Trigonal ZrWVC3 from first principles

This crystal was built from TiWTaC3 (P3m1; itself made from TaC by substitution) by replacing Ti by Zr, then replacing Ta by V.

VASP relaxed the cell in PBEsol, with PBE PAW potentials (C, V_sv, Zr_sv, W_sv), a 520 eV cutoff, Gaussian smearing of 0.1 eV. A copy was also relaxed with the machine-learned potential PET-OMAD-S.

Computing times, on virtual CPUs of a shared server
Method | k-points | One run
PBEsol (VASP) | 15×15×5 | not given
r2SCAN (GPAW) | 15×15×5 | 4.1 min on 6 CPUs
PET-OMAD-S | n/a | under 1 s on 1 CPU
One run is the wall time to compute the 6-atom cell from scratch, at fixed geometry with those k-points, plus any analysis of its bands, orbitals and charges, which differs between methods.

The density of states is a broadened average over interpolated bands, and can be 20% or more from the value at the Fermi level itself. The formation energy's elemental references include diamond-cubic C.

The crystal is trigonal (P3m1). Its primitive cell in POSCAR format:
ZrWVC3
1.0
3.1038 0 0
-1.5519 2.6879 0
0 0 7.5451
C Zr V W
3 1 1 1
Direct
0.3333 0.6667 0.8167
0 0 0.4913
0.6667 0.3333 0.1899
0 0 0.0069
0.3333 0.6667 0.3423
0.6667 0.3333 0.6529

Formation energy (eV/atom): PBEsol gives −0.419, PET-OMAD-S gives −0.455
Volume per atom (Å³): PBEsol gives 10.49, PET-OMAD-S gives 10.46
Bulk modulus (GPa): PET-OMAD-S gives 285
Density of states at E_F (states/eV per atom): PBEsol gives 0.47

It has no band gap in PBEsol, and the states at the Fermi level are mainly V d and W d.

At 0 K, PET-OMAD-S finds it unstable, with imaginary vibration in a supercell of 24 atoms (down to 40i cm⁻¹).